Orthorhombic TiMo2Sb from first principles

TiMo2Sb was modelled from TiNb2Sb (Ama2) by replacing Nb by Mo.

Structure relaxed by r2SCAN in our DFT code. Relaxed separately: PBEsol (our DFT code).

Computing times, on virtual CPUs of a shared AMD EPYC server
Method | k-points | One run
r2SCAN (our DFT code) | 8×8×8 | 2.2 min on 1 CPU
PBEsol (our DFT code) | 8×8×8 | 78 s on 1 CPU
revTPSS (VASP) | 8×8×8 | not given
HSE06 (our DFT code) | 7×7×7 | 89 s on 8 CPUs
One run is the wall time to compute the 8-atom cell from scratch, at fixed geometry with those k-points, plus any analysis of its bands, orbitals and charges, which differs between methods.

The resistivity is only the part that phonons cause in a perfect, ordered crystal, by the Boltzmann equation with harmonic phonons and no thermal expansion. In tests, half of 74 compounds measured 1.1 to 2 times r2SCAN's value, or 1.2 to 2.1 times PBEsol's, in part from their defects. A quarter measured more, carbides often several times as much, and a few about a third less than was computed. The mean over directions is the inverse of the mean conductivity, and is near a polycrystal's value.

The crystal is orthorhombic (Ama2). Its primitive cell in JSON:
{"lattice_angstrom": [[5.1274, 0.0, 0.0], [0.0, 3.5904, 3.5898], [0.0, -3.5904, 3.5898]], "species": ["Ti", "Ti", "Mo", "Mo", "Mo", "Mo", "Sb", "Sb"], "fractional": [[0.25, 0.8696, 0.1249], [0.75, 0.1249, 0.8696], [0.0, 0.6189, 0.6189], [0.5, 0.6189, 0.6189], [0.25, 0.3729, 0.1237], [0.75, 0.1237, 0.3729], [0.25, 0.1166, 0.6269], [0.75, 0.6269, 0.1166]]}

At 0 K, r2SCAN finds no imaginary vibration in a supercell of 64 atoms.

Formation energy (eV/atom): r2SCAN gives −0.257, PBEsol gives −0.272
Volume per atom (Å³): r2SCAN gives 16.52, PBEsol gives 16.19
Resistivity from phonons at 300 K (mean over directions), in μΩ cm: r2SCAN gives 41, PBEsol gives 38
Bulk modulus (GPa): PBEsol gives 207

It has no band gap in r2SCAN, and the states at the Fermi level are mainly Mo d and Ti d. It has none in HSE06 either.